Relaxed structures: TiTa4Fe5

Biaxial strain was applied to TiTa4Fe5 in the (001) plane. Positive strain is tensile. The atoms and the rest of the lattice relaxed, so that the only stress is the imposed one.

TiTa4Fe5 (P4/mmm), -2.4% biaxial strain in the (001) plane, spin-polarized, relaxed in PBEsol:
{"group": "P4/mmm", "cell": {"a": 2.933, "c": 15.466}, "sites": [["Fe", "1d", 0.5, 0.5, 0.5], ["Fe", "2h", 0.5, 0.5, 0.0945], ["Fe", "2h", 0.5, 0.5, 0.2968], ["Ta", "2g", 0, 0, 0.195], ["Ta", "2g", 0, 0, 0.3981], ["Ti", "1a", 0, 0, 0]]}

TiTa4Fe5 (P4/mmm), -1.2% biaxial strain in the (001) plane, spin-polarized, relaxed in PBEsol:
{"group": "P4/mmm", "cell": {"a": 2.969, "c": 15.256}, "sites": [["Fe", "1d", 0.5, 0.5, 0.5], ["Fe", "2h", 0.5, 0.5, 0.0955], ["Fe", "2h", 0.5, 0.5, 0.2968], ["Ta", "2g", 0, 0, 0.1954], ["Ta", "2g", 0, 0, 0.3983], ["Ti", "1a", 0, 0, 0]]}

TiTa4Fe5 (P4/mmm), +1.2% biaxial strain in the (001) plane, spin-polarized, relaxed in PBEsol:
{"group": "P4/mmm", "cell": {"a": 3.041, "c": 14.888}, "sites": [["Fe", "1d", 0.5, 0.5, 0.5], ["Fe", "2h", 0.5, 0.5, 0.097], ["Fe", "2h", 0.5, 0.5, 0.297], ["Ta", "2g", 0, 0, 0.1963], ["Ta", "2g", 0, 0, 0.3988], ["Ti", "1a", 0, 0, 0]]}

TiTa4Fe5 (P4/mmm), +2.4% biaxial strain in the (001) plane, spin-polarized, relaxed in PBEsol:
{"group": "P4/mmm", "cell": {"a": 3.077, "c": 14.717}, "sites": [["Fe", "1d", 0.5, 0.5, 0.5], ["Fe", "2h", 0.5, 0.5, 0.0978], ["Fe", "2h", 0.5, 0.5, 0.2978], ["Ta", "2g", 0, 0, 0.1966], ["Ta", "2g", 0, 0, 0.399], ["Ti", "1a", 0, 0, 0]]}

TiTa4Fe5 (P4/mmm), +2.4% biaxial strain in the (001) plane, other dimensions held, spin-polarized, relaxed in PBEsol:
{"group": "P4/mmm", "cell": {"a": 3.077, "c": 15.069}, "sites": [["Fe", "1d", 0.5, 0.5, 0.5], ["Fe", "2h", 0.5, 0.5, 0.0979], ["Fe", "2h", 0.5, 0.5, 0.2973], ["Ta", "2g", 0, 0, 0.1966], ["Ta", "2g", 0, 0, 0.3989], ["Ti", "1a", 0, 0, 0]]}
